Tetragonal RbK2TeF from first principles

The starting structure is a calculated one from the Alexandria database (agm001619602).

Method
We optimised the atoms and lattice with plane-wave HSE06 in VASP, keeping the symmetry. For comparison we relaxed it with r2SCAN (VASP) and the machine-learned potential SevenNet-0.

Computing times, on virtual CPUs of a shared Intel Xeon server
Method | k-points | One run
HSE06 (VASP) | 3×3×3 | not given
r2SCAN (VASP) | 5×5×5 | not given
SCAN (GPAW) | 5×5×5 | 1.7 min on 2 CPUs
HLE17 (VASP) | 5×5×5 | not given
DD-r2SCANH (VASP) | 3×3×3 | not given
SevenNet-0 | n/a | under 1 s on 1 CPU
One run is the wall time to compute the 5-atom cell from scratch, at fixed geometry with those k-points, plus any analysis of its bands, orbitals and charges, which differs between methods. One run of DD-r2SCANH (VASP) leaves out the run for its permittivity. Semilocal runs correct the energies, forces and stresses of HSE06 (VASP) for a coarse k-mesh, and a single run's time leaves them out.

Spin-orbit coupling is left out of the properties listed below, though the crystal holds Te. The HSE06 k-mesh is coarse, which can put its gap about 0.05 eV off.

Properties
Property | HSE06 | r2SCAN | SevenNet-0
Band gap (eV) | 3.06 | 2.87 | n/a
Formation energy (eV/atom) | −1.800 | −1.932 | −1.691
Volume per atom (Å³) | 31.27 | 30.74 | 31.17
Bulk modulus (GPa) | n/a | n/a | 23
Harmonic-mean electron mass (m_e) | n/a | 0.292 | n/a
Harmonic-mean hole mass (m_e) | n/a | 0.72 | n/a

In HSE06 the gap is direct; the valence edge is mainly Te p. HLE17 in the program VASP disagrees on the harmonic-mean hole mass, giving 0.99 m_e. The hybrid DD-r2SCANH in the program VASP disagrees on the band gap, giving 4.15 eV.

Stability
At 0 K, PBEsol in the program VASP finds no imaginary vibration at the zone centre, though SevenNet-0 finds a vibration that is very soft or unstable.

Structure
The crystal is tetragonal (P4/mmm). Its primitive cell in JSON:
{"lattice_angstrom": [[5.3526, 0.0, 0.0], [0.0, 5.3526, 0.0], [0.0, 0.0, 5.4576]], "species": ["F", "K", "K", "Rb", "Te"], "fractional": [[0.0, 0.0, 0.5], [0.0, 0.5, 0.5], [0.5, 0.0, 0.5], [0.0, 0.0, 0.0], [0.5, 0.5, 0.0]]}

K has 2 F at 2.68 and 4 Te at 3.82 Å; Rb has 2 F at 2.73 and 4 Te at 3.78 Å.